VTeSe4 (P-1)

The starting structure is a calculated one from the Alexandria database (agm005924049).

How was it computed?
Structure relaxed by r2SCAN+D3(BJ) in our DFT code. Relaxed separately: rVV10 (our DFT code).

Computing times, on virtual CPUs of a shared AMD EPYC server
Method | k-points | One run
r2SCAN+D3(BJ) (our DFT code) | 6×5×5 | 2.2 min on 2 CPUs
r2SCAN+D3(BJ) (VASP) | 6×5×5 | not given
rVV10 (our DFT code) | 6×5×5 | 78 s on 2 CPUs
OFR2 (VASP) | 6×5×5 | not given
TM (VASP) | 6×5×5 | not given
r2SCAN+rVV10 (our DFT code) | 6×5×5 | 76 s on 2 CPUs
HSE06+D3(BJ) (VASP) | 3×3×3 | not given
PBEsol+DMFT (w2dynamics) | 6×6×6 | not given
One run is the wall time to compute the 12-atom cell from scratch, at fixed geometry with those k-points, plus any analysis of its bands, orbitals and charges, which differs between methods. DMFT's k-points and times are for primitive cells, which can have fewer atoms, and one run covers its bands and all the iterations of its loop.

The density of states is a broadened average over interpolated bands, and can be 20% or more from the value at the Fermi level itself.

Where are the atoms?
The crystal is triclinic (P-1). Its primitive cell in extended XYZ format, in Å:
12
Lattice="6.2383 -0.0207 0.0537 -1.2988 6.9187 0.4026 -1.7579 -2.1545 6.6501" pbc="T T T"
V 0.034 2.395 3.524
V 3.148 2.348 3.583
Se -1.542 1.119 5.048
Se 4.724 3.624 2.058
Se -1.519 4.236 4.356
Se 4.7 0.507 2.75
Se 1.622 2.277 1.516
Se 1.56 2.467 5.59
Se 1.564 0.477 4.183
Se 1.618 4.266 2.923
Te -0.029 6.513 0.684
Te 3.21 -1.769 6.422

What does the calculation predict?
Property | r2SCAN+D3(BJ) | rVV10
Formation energy (eV/atom) | −0.340 | −0.260
Volume per atom (Å³) | 24.42 | 25.29
Bulk modulus (GPa) | n/a | 25
Density of states within 0.4 eV of E_F (states/eV per atom) | 0.38 | 0.44
Shear modulus (GPa) | n/a | 12
Highest phonon at Γ (cm⁻¹) | n/a | 317

It has no band gap in r2SCAN+D3(BJ), and the states at the Fermi level are mainly Se p, Te p and V d. Dynamical mean-field theory (PBEsol+DMFT in w2dynamics; U = 4.9 eV and J = 0.64 eV on V d; a static U of 3 eV on Se p and 2 eV on Te p) describes the paramagnet at 600 K. Such results depend on U and J, and some true Mott insulators stay metals. The paramagnet is a Fermi liquid. It has a mass enhancement of 1.1 and no large unscreened d moment.

What is known of its stability?
At 0 K, rVV10 finds no imaginary vibration at the zone centre.